Relaxed structures: Ir2Si

In Ir2Si, one Ir atom in 16 (site 1 of 2) was replaced by Co, Ru or Pt. All runs used one cell of 24 atoms, in which the atoms and the lattice relaxed.

Ir2Si (Pnma), relaxed in r2SCAN:
{"group": "Pnma", "cell": {"a": 5.281, "b": 3.985, "c": 7.668}, "sites": [["Ir", "4c", 0.0236, 0.25, 0.2005], ["Ir", "4c", 0.1606, 0.25, 0.5738], ["Si", "4c", 0.2061, 0.25, 0.8989]]}

Ir2Si (Pnma), relaxed in PBEsol:
{"group": "Pnma", "cell": {"a": 5.254, "b": 3.984, "c": 7.646}, "sites": [["Ir", "4c", 0.0244, 0.25, 0.2022], ["Ir", "4c", 0.1606, 0.25, 0.5734], ["Si", "4c", 0.2031, 0.25, 0.8992]]}

Co substituting for Ir (site 1 of 2) in Ir2Si (Pnma), 1 in 16, relaxed in r2SCAN:
24
Lattice="-5.2601 3.9715 -0.0002 5.2601 3.9715 0.0002 -0.0003 -3.9715 -7.628" pbc="T T T"
Ir -1.777 0.993 -7.075
Ir 3.476 0.993 -7.07
Si -4.176 0.993 -6.864
Si 1.082 0.993 -6.874
Ir -0.118 -0.995 -6.097
Ir -0.118 2.981 -6.097
Ir -2.757 2.973 -5.348
Ir 2.503 2.984 -5.348
Si -1.571 0.993 -4.553
Si 3.713 0.993 -4.586
Ir 0.844 0.993 -4.366
Ir 0.87 4.964 -4.314
Ir -0.882 -0.966 -3.251
Ir -0.882 2.951 -3.251
Si -3.704 2.948 -3.023
Si 1.556 3.009 -3.023
Co -2.478 0.993 -2.259
Ir 2.755 0.993 -2.289
Ir 0.143 4.964 -1.56
Ir 0.111 0.993 -1.541
Si -1.09 2.966 -0.788
Si 4.17 2.991 -0.788
Ir -3.466 2.973 -0.585
Ir 1.794 2.985 -0.585

Co substituting for Ir (site 1 of 2) in Ir2Si (Pnma), 1 in 16, relaxed in PBEsol:
24
Lattice="-5.2325 3.9717 -0.0014 5.2325 3.9717 0.0014 -0.0021 -3.9717 -7.6073" pbc="T T T"
Ir -1.77 0.993 -7.058
Ir 3.456 0.993 -7.052
Si -4.174 0.993 -6.853
Si 1.059 0.993 -6.856
Ir -0.124 -0.991 -6.066
Ir -0.124 2.977 -6.066
Ir -2.747 2.972 -5.346
Ir 2.485 2.986 -5.345
Si 3.671 0.993 -4.57
Si -1.58 0.993 -4.53
Ir 0.841 0.993 -4.348
Ir 0.856 4.965 -4.316
Ir -0.87 -0.972 -3.246
Ir -0.87 2.958 -3.246
Si -3.662 2.939 -3.016
Si 1.571 3.018 -3.015
Co -2.472 0.993 -2.251
Ir 2.743 0.993 -2.267
Ir 0.109 0.993 -1.553
Ir 0.151 4.965 -1.567
Si -1.069 2.967 -0.784
Si 4.163 2.991 -0.783
Ir -3.45 2.976 -0.578
Ir 1.782 2.982 -0.576

Ru substituting for Ir (site 1 of 2) in Ir2Si (Pnma), 1 in 16, relaxed in r2SCAN:
24
Lattice="-5.2852 3.9811 0.0083 5.2852 3.9811 -0.0083 0.0121 -3.9811 -7.6474" pbc="T T T"
Ir -1.78 0.995 -7.078
Ir 3.501 0.995 -7.095
Si -4.18 0.995 -6.865
Si 1.102 0.995 -6.88
Ir -0.115 -0.998 -6.114
Ir -0.115 2.988 -6.114
Ir -2.754 2.993 -5.356
Ir 2.532 2.978 -5.364
Si -1.547 0.995 -4.579
Si 3.749 0.995 -4.595
Ir 0.861 0.995 -4.394
Ir 0.874 4.976 -4.399
Ir -0.846 -0.993 -3.256
Ir -0.846 2.983 -3.256
Si -3.729 2.973 -3.033
Si 1.556 2.999 -3.042
Ru -2.519 0.995 -2.265
Ir 2.773 0.995 -2.288
Ir 0.129 0.995 -1.539
Ir 0.138 4.976 -1.544
Si -1.107 2.982 -0.789
Si 4.179 2.99 -0.797
Ir -3.498 2.987 -0.559
Ir 1.787 2.984 -0.567

Ru substituting for Ir (site 1 of 2) in Ir2Si (Pnma), 1 in 16, relaxed in PBEsol:
24
Lattice="-5.2577 3.9801 0.0089 5.2577 3.9801 -0.0089 0.0129 -3.9801 -7.6269" pbc="T T T"
Ir -1.769 0.995 -7.06
Ir 3.485 0.995 -7.079
Si -4.174 0.995 -6.85
Si 1.081 0.995 -6.864
Ir -0.118 -0.997 -6.084
Ir -0.118 2.988 -6.084
Ir -2.743 2.992 -5.356
Ir 2.515 2.978 -5.365
Si -1.555 0.995 -4.561
Si 3.713 0.995 -4.581
Ir 0.858 0.995 -4.38
Ir 0.87 4.975 -4.385
Ir -0.84 -0.993 -3.25
Ir -0.84 2.983 -3.25
Si -3.691 2.97 -3.028
Si 1.567 3 -3.037
Ir 2.762 0.995 -2.269
Ru -2.502 0.995 -2.247
Ir 0.139 4.975 -1.552
Ir 0.132 0.995 -1.548
Si -1.086 2.98 -0.784
Si 4.172 2.99 -0.793
Ir -3.481 2.986 -0.554
Ir 1.777 2.984 -0.562

Pt substituting for Ir (site 1 of 2) in Ir2Si (Pnma), 1 in 16, relaxed in r2SCAN:
24
Lattice="-5.3129 3.9879 -0.0147 5.3129 3.9879 0.0147 -0.0213 -3.9879 -7.6503" pbc="T T T"
Ir -1.826 0.997 -7.096
Ir 3.509 0.997 -7.052
Si -4.23 0.997 -6.884
Si 1.103 0.997 -6.888
Ir -0.142 -0.98 -6.115
Ir -0.142 2.974 -6.115
Ir -2.806 2.974 -5.35
Ir 2.507 3.008 -5.336
Si -1.531 0.997 -4.651
Si 3.724 0.997 -4.592
Ir 0.845 0.997 -4.384
Ir 0.8 4.985 -4.387
Ir -0.854 -1.002 -3.269
Ir -0.854 2.996 -3.269
Si -3.791 3.009 -3.055
Si 1.522 2.973 -3.041
Pt -2.528 0.997 -2.338
Ir 2.778 0.997 -2.296
Ir 0.128 0.997 -1.518
Ir 0.11 4.985 -1.531
Si -1.095 2.989 -0.766
Si 4.218 2.992 -0.751
Ir -3.506 3.005 -0.567
Ir 1.807 2.977 -0.552

Pt substituting for Ir (site 1 of 2) in Ir2Si (Pnma), 1 in 16, relaxed in PBEsol:
24
Lattice="-5.2818 3.9876 -0.0135 5.2818 3.9876 0.0135 -0.0195 -3.9876 -7.6325" pbc="T T T"
Ir -1.813 0.997 -7.082
Ir 3.487 0.997 -7.039
Si -4.221 0.997 -6.871
Si 1.078 0.997 -6.874
Ir -0.143 -0.983 -6.089
Ir -0.143 2.977 -6.089
Ir -2.791 2.975 -5.352
Ir 2.491 3.006 -5.338
Si -1.543 0.997 -4.633
Si 3.689 0.997 -4.581
Ir 0.839 0.997 -4.373
Ir 0.802 4.984 -4.372
Ir -0.851 -1.001 -3.264
Ir -0.851 2.995 -3.264
Si -3.75 3.008 -3.051
Si 1.532 2.973 -3.037
Pt -2.508 0.997 -2.31
Ir 2.765 0.997 -2.278
Ir 0.13 0.997 -1.529
Ir 0.114 4.984 -1.542
Si -1.071 2.989 -0.762
Si 4.21 2.993 -0.748
Ir -3.485 3.004 -0.564
Ir 1.796 2.978 -0.55
